Crystal record: IrZnCuGa (F-43m)

IrZnCuGa was built from IrPdCuGa (F-43m) by replacing Pd by Zn.

We optimised the atoms and lattice with plane-wave r2SCAN in our DFT code, keeping the symmetry. For comparison we relaxed it with the hybrid HSE06 (our DFT code).

Computing times, on virtual CPUs of a shared AMD EPYC server
Method | k-points | One run
r2SCAN (our DFT code) | 10×10×10 | 25 s on 1 CPU
MS0 (VASP) | 10×10×10 | not given
r2SCAN+rVV10+SOC (our DFT code) | 10×10×10 | 37 s on 1 CPU
HSEsol+SOC (our DFT code) | 8×8×8 | 93 s on 8 CPUs
HSE06 (our DFT code) | 8×8×8 | 39 s on 2 CPUs
One run is the wall time to compute the 4-atom cell from scratch, at fixed geometry with those k-points, plus any analysis of its bands, orbitals and charges, which differs between methods.

A machine-learned potential finds that this structure, once disturbed, distorts and gains at least 111 meV per atom. The plasma energy is the unscreened one, from the bands' slopes on the Fermi surface, which was sampled on a fine grid of its own, and not on the k-mesh. It is not the plasmon's energy, which is shifted by transitions between bands. Among metals that have been measured, Drude fits to optical data mostly come within 10% of such values for simple and noble metals. They are up to about 40% lower for transition metals and their compounds, and lower still for strongly correlated ones. Spin-orbit coupling can matter with Ir: in tests on metals with 5d elements, it lowered the plasma energy by 5% typically and 17% at most. The product ρλ of resistivity and mean free path follows from the Fermi surface alone, which was sampled on a fine grid of its own, and not on the k-mesh. It assumes one mean free path λ for all electrons, and gives neither ρ nor λ by itself. The smaller it is, the less resistivity a thin film's or wire's surfaces add. As a guide to real films it is rough: among metals that have been measured, fits to resistivity against thickness match it for some, and are larger for most, at times tenfold. Spin-orbit coupling can matter with Ir: in tests on W and Pt, it raised ρλ by 10 to 25%. HSE06 tends to make a metal's bands too wide and its moments too large, so a GGA is often nearer to measurement.

The crystal is cubic, F-43m (No. 216), with a = 5.987 Å. Its sites are Cu 4c (1/4, 1/4, 1/4); Ga 4d (1/4, 1/4, 3/4); Zn 4b (0, 0, 1/2); Ir 4a (0, 0, 0).

Method | Formation energy (eV/atom) | Volume per atom (Å³) | Drude plasma energy (mean over directions), in eV | Resistivity times mean free path, ρλ (mean over directions), in 10⁻¹⁶ Ω m²
r2SCAN | −0.126 | 13.41 | 7.41 | 7.97
HSE06 | −0.166 | 13.60 | n/a | n/a

It has no band gap in r2SCAN. It has none in HSEsol+SOC or HSE06 either.

At 0 K, PBEsol in our DFT code finds it unstable against strain.